Relaxed structures: Hf2Ti2CN3

The amount of Zr in Hf2Ti2CN3 was varied, by putting it in place of one Hf atom (next to 6 N) in cells of 32 and 16 atoms. In each cell the atoms and the lattice relaxed.

Hf2Ti2CN3 (R3m), relaxed in PBEsol (VASP):
{"group": "R3m", "cell": {"a": 3.11, "c": 30.259}, "sites": [["C", "3a", 0, 0, 0.6228], ["Hf", "3a", 0, 0, 0], ["Hf", "3a", 0, 0, 0.4995], ["N", "3a", 0, 0, 0.1236], ["N", "3a", 0, 0, 0.3778], ["N", "3a", 0, 0, 0.8752], ["Ti", "3a", 0, 0, 0.2504], ["Ti", "3a", 0, 0, 0.7508]]}

Hf2Ti2CN3 (R3m), relaxed in SCAN (VASP):
{"group": "R3m", "cell": {"a": 3.118, "c": 30.392}, "sites": [["C", "3a", 0, 0, 0.3769], ["Hf", "3a", 0, 0, 0.0003], ["Hf", "3a", 0, 0, 0.5006], ["N", "3a", 0, 0, 0.1253], ["N", "3a", 0, 0, 0.6223], ["N", "3a", 0, 0, 0.876], ["Ti", "3a", 0, 0, 0.249], ["Ti", "3a", 0, 0, 0.7496]]}

Zr substituting for Hf (next to 6 N) in Hf2Ti2CN3 (R3m), 12.5% Zr, relaxed in PBEsol (VASP):
{"group": "R3m", "cell": {"a": 6.228, "c": 30.253}, "sites": [["C", "3a", 0, 0, 0.8773], ["C", "9b", 0.1668, 0.3337, 0.2105], ["Hf", "3a", 0, 0, 0.4999], ["Hf", "9b", 0.0001, 0.5001, 0.0005], ["Hf", "9b", 0.1667, 0.3334, 0.8333], ["N", "3a", 0, 0, 0.1222], ["N", "3a", 0, 0, 0.3764], ["N", "3a", 0, 0, 0.6249], ["N", "9b", 0.0003, 0.5001, 0.1223], ["N", "9b", 0.0049, 0.5024, 0.377], ["N", "9b", 0.1687, 0.3374, 0.9576], ["Ti", "3a", 0, 0, 0.2495], ["Ti", "3a", 0, 0, 0.7493], ["Ti", "9b", 0.0011, 0.5006, 0.7492], ["Ti", "9b", 0.1669, 0.3337, 0.5829], ["Zr", "3a", 0, 0, 0.0008]]}

Zr substituting for Hf (next to 6 N) in Hf2Ti2CN3 (R3m), 12.5% Zr, relaxed in SCAN (VASP):
{"group": "R3m", "cell": {"a": 6.247, "c": 30.388}, "sites": [["C", "3a", 0, 0, 0.1231], ["C", "9b", 0.0004, 0.5002, 0.1232], ["Hf", "3a", 0, 0, 0.4999], ["Hf", "9b", 0.0001, 0.5, 0.4998], ["Hf", "9b", 0.1668, 0.3336, 0.3328], ["N", "3a", 0, 0, 0.3747], ["N", "3a", 0, 0, 0.6239], ["N", "3a", 0, 0, 0.8777], ["N", "9b", 0.005, 0.5025, 0.3753], ["N", "9b", 0.1668, 0.3336, 0.211], ["N", "9b", 0.1697, 0.3394, 0.9565], ["Ti", "3a", 0, 0, 0.2508], ["Ti", "3a", 0, 0, 0.7506], ["Ti", "9b", 0.0005, 0.5002, 0.7505], ["Ti", "9b", 0.1673, 0.3347, 0.5843], ["Zr", "3a", 0, 0, 0.9991]]}

Zr substituting for Hf (next to 6 N) in Hf2Ti2CN3 (R3m), 25% Zr, relaxed in PBEsol (VASP):
16
Lattice="-1.5573 2.6974 0 1.5573 2.6974 0 -1.5573 0.8991 -20.2056" pbc="T T T"
Hf 0 3.597 -20.188
N -1.557 2.697 -18.847
Ti -1.557 4.496 -17.65
N 0 3.597 -16.456
Hf -1.557 2.697 -15.169
N -1.557 4.496 -13.891
Ti 0 3.597 -12.623
C -1.557 2.697 -11.445
Hf -1.557 4.496 -10.119
N 0 3.597 -8.775
Ti -1.557 2.697 -7.563
N 0 1.798 -6.416
Zr 0 3.597 -5.068
N -1.557 2.697 -3.728
Ti 0 1.798 -2.502
C 0 3.597 -1.309

Zr substituting for Hf (next to 6 N) in Hf2Ti2CN3 (R3m), 25% Zr, relaxed in SCAN (VASP):
16
Lattice="-1.5624 2.7061 0 1.5624 2.7061 0 -1.5624 0.902 -20.3046" pbc="T T T"
Hf 0 3.608 -20.29
N -1.562 2.706 -18.942
Ti -1.562 4.51 -17.739
N 0 3.608 -16.528
Hf -1.562 2.706 -15.248
N -1.562 4.51 -13.977
Ti 0 3.608 -12.682
C -1.562 2.706 -11.495
Hf -1.562 4.51 -10.181
N 0 3.608 -8.826
Ti -1.562 2.706 -7.607
N 0 1.804 -6.448
Zr 0 3.608 -5.09
N -1.562 2.706 -3.742
Ti 0 1.804 -2.497
C 0 3.608 -1.297
